Relaxed structures: TiAu4Zn3

In TiAu4Zn3, every Ti atom was replaced by Sc, Zr or Hf. Each began in the structure of TiAu4Zn3, and the atoms and the lattice relaxed within its symmetry.

TiAu4Zn3 (P4/mmm), relaxed in optB86b-vdW (VASP):
{"group": "P4/mmm", "cell": {"a": 4.478, "c": 6.426}, "sites": [["Au", "4i", 0, 0.5, 0.2494], ["Ti", "1a", 0, 0, 0], ["Zn", "1b", 0, 0, 0.5], ["Zn", "1c", 0.5, 0.5, 0], ["Zn", "1d", 0.5, 0.5, 0.5]]}

TiAu4Zn3 (P4/mmm), relaxed in N12 (VASP):
{"group": "P4/mmm", "cell": {"a": 4.452, "c": 6.427}, "sites": [["Au", "4i", 0, 0.5, 0.2505], ["Ti", "1a", 0, 0, 0], ["Zn", "1b", 0, 0, 0.5], ["Zn", "1c", 0.5, 0.5, 0], ["Zn", "1d", 0.5, 0.5, 0.5]]}

TiAu4Zn3 (P4/mmm), relaxed in AM05 (SIESTA):
{"group": "P4/mmm", "cell": {"a": 4.457, "c": 6.271}, "sites": [["Au", "4i", 0, 0.5, 0.2509], ["Ti", "1a", 0, 0, 0], ["Zn", "1b", 0, 0, 0.5], ["Zn", "1c", 0.5, 0.5, 0], ["Zn", "1d", 0.5, 0.5, 0.5]]}

ScAu4Zn3 (P4/mmm), relaxed in N12 (VASP):
{"group": "P4/mmm", "cell": {"a": 4.503, "c": 6.495}, "sites": [["Au", "4i", 0, 0.5, 0.2611], ["Sc", "1a", 0, 0, 0], ["Zn", "1b", 0, 0, 0.5], ["Zn", "1c", 0.5, 0.5, 0], ["Zn", "1d", 0.5, 0.5, 0.5]]}

ScAu4Zn3 (P4/mmm), relaxed in AM05 (SIESTA):
{"group": "P4/mmm", "cell": {"a": 4.479, "c": 6.418}, "sites": [["Au", "4i", 0, 0.5, 0.26], ["Sc", "1a", 0, 0, 0], ["Zn", "1b", 0, 0, 0.5], ["Zn", "1c", 0.5, 0.5, 0], ["Zn", "1d", 0.5, 0.5, 0.5]]}

ZrAu4Zn3 (P4/mmm), relaxed in PBEsol (our DFT code):
{"group": "P4/mmm", "cell": {"a": 4.397, "c": 6.811}, "sites": [["Au", "4i", 0, 0.5, 0.2661], ["Zn", "1b", 0, 0, 0.5], ["Zn", "1c", 0.5, 0.5, 0], ["Zn", "1d", 0.5, 0.5, 0.5], ["Zr", "1a", 0, 0, 0]]}

ZrAu4Zn3 (P4/mmm), relaxed in N12 (VASP):
{"group": "P4/mmm", "cell": {"a": 4.442, "c": 6.782}, "sites": [["Au", "4i", 0, 0.5, 0.2644], ["Zn", "1b", 0, 0, 0.5], ["Zn", "1c", 0.5, 0.5, 0], ["Zn", "1d", 0.5, 0.5, 0.5], ["Zr", "1a", 0, 0, 0]]}

ZrAu4Zn3 (P4/mmm), relaxed in r2SCAN+SOC (our DFT code):
{"group": "P4/mmm", "cell": {"a": 4.423, "c": 6.84}, "sites": [["Au", "4i", 0, 0.5, 0.2663], ["Zn", "1b", 0, 0, 0.5], ["Zn", "1c", 0.5, 0.5, 0], ["Zn", "1d", 0.5, 0.5, 0.5], ["Zr", "1a", 0, 0, 0]]}

ZrAu4Zn3 (P4/mmm), relaxed in AM05 (SIESTA):
{"group": "P4/mmm", "cell": {"a": 4.443, "c": 6.625}, "sites": [["Au", "4i", 0, 0.5, 0.2633], ["Zn", "1b", 0, 0, 0.5], ["Zn", "1c", 0.5, 0.5, 0], ["Zn", "1d", 0.5, 0.5, 0.5], ["Zr", "1a", 0, 0, 0]]}

HfAu4Zn3 (P4/mmm), relaxed in PBEsol (our DFT code):
{"group": "P4/mmm", "cell": {"a": 4.438, "c": 6.644}, "sites": [["Au", "4i", 0, 0.5, 0.2613], ["Hf", "1a", 0, 0, 0], ["Zn", "1b", 0, 0, 0.5], ["Zn", "1c", 0.5, 0.5, 0], ["Zn", "1d", 0.5, 0.5, 0.5]]}

HfAu4Zn3 (P4/mmm), relaxed in optB86b-vdW (VASP):
{"group": "P4/mmm", "cell": {"a": 4.51, "c": 6.599}, "sites": [["Au", "4i", 0, 0.5, 0.2582], ["Hf", "1a", 0, 0, 0], ["Zn", "1b", 0, 0, 0.5], ["Zn", "1c", 0.5, 0.5, 0], ["Zn", "1d", 0.5, 0.5, 0.5]]}

HfAu4Zn3 (P4/mmm), relaxed in N12 (VASP):
{"group": "P4/mmm", "cell": {"a": 4.48, "c": 6.602}, "sites": [["Au", "4i", 0, 0.5, 0.2587], ["Hf", "1a", 0, 0, 0], ["Zn", "1b", 0, 0, 0.5], ["Zn", "1c", 0.5, 0.5, 0], ["Zn", "1d", 0.5, 0.5, 0.5]]}

HfAu4Zn3 (P4/mmm), relaxed in r2SCAN+SOC (our DFT code):
{"group": "P4/mmm", "cell": {"a": 4.459, "c": 6.67}, "sites": [["Au", "4i", 0, 0.5, 0.2607], ["Hf", "1a", 0, 0, 0], ["Zn", "1b", 0, 0, 0.5], ["Zn", "1c", 0.5, 0.5, 0], ["Zn", "1d", 0.5, 0.5, 0.5]]}

HfAu4Zn3 (P4/mmm), relaxed in AM05 (SIESTA):
{"group": "P4/mmm", "cell": {"a": 4.469, "c": 6.488}, "sites": [["Au", "4i", 0, 0.5, 0.2591], ["Hf", "1a", 0, 0, 0], ["Zn", "1b", 0, 0, 0.5], ["Zn", "1c", 0.5, 0.5, 0], ["Zn", "1d", 0.5, 0.5, 0.5]]}

ScAu4Zn3 (P4/mmm), held on the lattice of TiAu4Zn3, relaxed in r2SCAN (our DFT code):
{"group": "P4/mmm", "cell": {"a": 4.473, "c": 6.398}, "sites": [["Au", "4i", 0, 0.5, 0.2616], ["Sc", "1a", 0, 0, 0], ["Zn", "1b", 0, 0, 0.5], ["Zn", "1c", 0.5, 0.5, 0], ["Zn", "1d", 0.5, 0.5, 0.5]]}

ScAu4Zn3 (P4/mmm), held on the lattice of TiAu4Zn3, relaxed in PBEsol (our DFT code):
{"group": "P4/mmm", "cell": {"a": 4.452, "c": 6.328}, "sites": [["Au", "4i", 0, 0.5, 0.2612], ["Sc", "1a", 0, 0, 0], ["Zn", "1b", 0, 0, 0.5], ["Zn", "1c", 0.5, 0.5, 0], ["Zn", "1d", 0.5, 0.5, 0.5]]}

ScAu4Zn3 (P4/mmm), held on the lattice of TiAu4Zn3, relaxed in N12 (VASP):
{"group": "P4/mmm", "cell": {"a": 4.452, "c": 6.427}, "sites": [["Au", "4i", 0, 0.5, 0.261], ["Sc", "1a", 0, 0, 0], ["Zn", "1b", 0, 0, 0.5], ["Zn", "1c", 0.5, 0.5, 0], ["Zn", "1d", 0.5, 0.5, 0.5]]}

ScAu4Zn3 (P4/mmm), held on the lattice of TiAu4Zn3, relaxed in r2SCAN+SOC (our DFT code):
{"group": "P4/mmm", "cell": {"a": 4.484, "c": 6.327}, "sites": [["Au", "4i", 0, 0.5, 0.2616], ["Sc", "1a", 0, 0, 0], ["Zn", "1b", 0, 0, 0.5], ["Zn", "1c", 0.5, 0.5, 0], ["Zn", "1d", 0.5, 0.5, 0.5]]}

ScAu4Zn3 (P4/mmm), held on the lattice of TiAu4Zn3, relaxed in AM05 (SIESTA):
{"group": "P4/mmm", "cell": {"a": 4.456, "c": 6.272}, "sites": [["Au", "4i", 0, 0.5, 0.259], ["Sc", "1a", 0, 0, 0], ["Zn", "1b", 0, 0, 0.5], ["Zn", "1c", 0.5, 0.5, 0], ["Zn", "1d", 0.5, 0.5, 0.5]]}
